Relaxed structures: Pd4GeSi

In Pd4GeSi, one Ge atom in 6 (site 3 of 3) was replaced by Zn, Ga or As. All runs used one cell of 36 atoms, in which the atoms and the lattice relaxed.

Pd4GeSi (P-6), relaxed in PBE (VASP):
{"group": "P-6", "cell": {"a": 6.662, "c": 6.981}, "sites": [["Ge", "1b", 0, 0, 0.5], ["Ge", "1c", "1/3", "2/3", 0], ["Ge", "1d", "1/3", "2/3", 0.5], ["Pd", "3j", 0.4045, 0.0719, 0], ["Pd", "3k", 0.4122, 0.073, 0.5], ["Pd", "6l", 0.0518, 0.7321, 0.2456], ["Si", "1a", 0, 0, 0], ["Si", "2i", "2/3", "1/3", 0.2483]]}

Zn substituting for Ge (site 3 of 3) in Pd4GeSi (P-6), 1 in 6, relaxed in PBE (VASP):
{"group": "P-6", "cell": {"a": 6.656, "c": 13.98}, "sites": [["Ge", "1b", 0, 0, 0.5], ["Ge", "1c", "1/3", "2/3", 0], ["Ge", "1d", "1/3", "2/3", 0.5], ["Ge", "2h", "1/3", "2/3", 0.2491], ["Pd", "3j", 0.4181, 0.0728, 0], ["Pd", "3k", 0.4139, 0.0732, 0.5], ["Pd", "6l", 0.0522, 0.7354, 0.3728], ["Pd", "6l", 0.0536, 0.7313, 0.1284], ["Pd", "6l", 0.4057, 0.0731, 0.2505], ["Si", "2g", 0, 0, 0.2439], ["Si", "2i", "2/3", "1/3", 0.1254], ["Si", "2i", "2/3", "1/3", 0.3742], ["Zn", "1a", 0, 0, 0]]}

Ga substituting for Ge (site 3 of 3) in Pd4GeSi (P-6), 1 in 6, relaxed in PBE (VASP):
{"group": "P-6", "cell": {"a": 6.653, "c": 14.007}, "sites": [["Ga", "1a", 0, 0, 0], ["Ge", "1b", 0, 0, 0.5], ["Ge", "1c", "1/3", "2/3", 0], ["Ge", "1d", "1/3", "2/3", 0.5], ["Ge", "2h", "1/3", "2/3", 0.2492], ["Pd", "3j", 0.4156, 0.0723, 0], ["Pd", "3k", 0.4135, 0.0733, 0.5], ["Pd", "6l", 0.0517, 0.7344, 0.3728], ["Pd", "6l", 0.0517, 0.733, 0.1277], ["Pd", "6l", 0.4057, 0.0725, 0.2503], ["Si", "2g", 0, 0, 0.2473], ["Si", "2i", "2/3", "1/3", 0.1255], ["Si", "2i", "2/3", "1/3", 0.3742]]}

As substituting for Ge (site 3 of 3) in Pd4GeSi (P-6), 1 in 6, relaxed in PBE (VASP):
{"group": "P-6", "cell": {"a": 6.649, "c": 14.04}, "sites": [["As", "1a", 0, 0, 0], ["Ge", "1b", 0, 0, 0.5], ["Ge", "1c", "1/3", "2/3", 0], ["Ge", "1d", "1/3", "2/3", 0.5], ["Ge", "2h", "1/3", "2/3", 0.2516], ["Pd", "3j", 0.4105, 0.0754, 0], ["Pd", "3k", 0.4118, 0.0734, 0.5], ["Pd", "6l", 0.0522, 0.7309, 0.3731], ["Pd", "6l", 0.0541, 0.7281, 0.128], ["Pd", "6l", 0.4033, 0.0725, 0.2501], ["Si", "2g", 0, 0, 0.2512], ["Si", "2i", "2/3", "1/3", 0.1262], ["Si", "2i", "2/3", "1/3", 0.3743]]}
